Relaxed structures: Bi

Shear strain was applied to pure Bi between [010] and [100]. The strain is the decrease of the right angle between them, in hundredths of a radian. Only the atoms relaxed in the strained cells.

Bi (Cmce), unstable to distortion according to a learned potential, relaxed in PBE (Quantum ESPRESSO):
{"group": "Cmce", "cell": {"a": 11.537, "b": 6.791, "c": 6.623}, "sites": [["Bi", "8d", 0.2048, 0, 0], ["Bi", "8f", 0, 0.1867, 0.3415]]}

Bi (Cmce), +1.8% shear strain between [010] and [100], relaxed in PBE (Quantum ESPRESSO):
{"group": "P2_1/c", "cell": {"a": 6.638, "b": 6.622, "c": 6.786, "beta": 119.7}, "sites": [["Bi", "4e", 0.0046, 0.1588, 0.6888], ["Bi", "4e", 0.4097, 0.5042, 0.7048]]}

Bi (Cmce), +3.6% shear strain between [010] and [100], relaxed in PBE (Quantum ESPRESSO):
{"group": "P2_1/c", "cell": {"a": 6.586, "b": 6.622, "c": 6.786, "beta": 118.93}, "sites": [["Bi", "4e", 0.0077, 0.1602, 0.6893], ["Bi", "4e", 0.4099, 0.5075, 0.7039]]}

Bi (Cmce), +5.4% shear strain between [010] and [100], relaxed in PBE (Quantum ESPRESSO):
{"group": "P2_1/c", "cell": {"a": 6.533, "b": 6.622, "c": 6.788, "beta": 118.15}, "sites": [["Bi", "4e", 0.0093, 0.163, 0.6877], ["Bi", "4e", 0.41, 0.5103, 0.7018]]}
